Pt3AgCu4In4 (P3m1)

Pt3AgCu4In4 was modelled from Ni3AgCu4In4 (P3m1; itself made from Cu2In by substitution) by replacing Ni by Pt.

How was it computed?
Structure relaxed by PBEsol in the program VASP. Relaxed separately: the machine-learned potential PET-OMat-S.

Computing times, on virtual CPUs of a shared Intel Xeon server
Method | k-points | One run
PBEsol (VASP) | 9×9×3 | 2.4 min on 4 CPUs
r2SCAN (VASP) | 9×9×3 | 9.2 min on 4 CPUs
PET-OMat-S | n/a | under 1 s on 1 CPU
One run is the wall time to compute the 12-atom cell from scratch, at fixed geometry with those k-points, plus any analysis of its bands, orbitals and charges, which differs between methods.

A machine-learned potential finds that this structure, once disturbed, distorts and gains at least 30 meV per atom. The density of states is a broadened average over interpolated bands, and can be 20% or more from the value at the Fermi level itself.

Where are the atoms?
The crystal is trigonal, P3m1 (No. 156), with a = 4.436 Å, c = 11.127 Å. Its sites are Pt 1c (2/3, 1/3, 0.3345), 1b (1/3, 2/3, 0.4962), 1b (1/3, 2/3, 0.7737); Cu 1b (1/3, 2/3, 0.0105), 1b (1/3, 2/3, 0.2402), 1a (0, 0, 0.1536), 1c (2/3, 1/3, 0.8390); Ag 1a (0, 0, 0.6623); In 1a (0, 0, 0.3936), 1c (2/3, 1/3, 0.0947), 1a (0, 0, 0.9093), 1c (2/3, 1/3, 0.5923).

What is known of its stability?
At 0 K, PET-OMat-S finds a vibration that is very soft or unstable.

What does the calculation predict?
Method | Formation energy (eV/atom) | Volume per atom (Å³) | Density of states within 0.4 eV of E_F (states/eV per atom)
PBEsol | −0.130 | 15.80 | 0.33
PET-OMat-S | −0.124 | 16.55 | n/a

It has no band gap in PBEsol.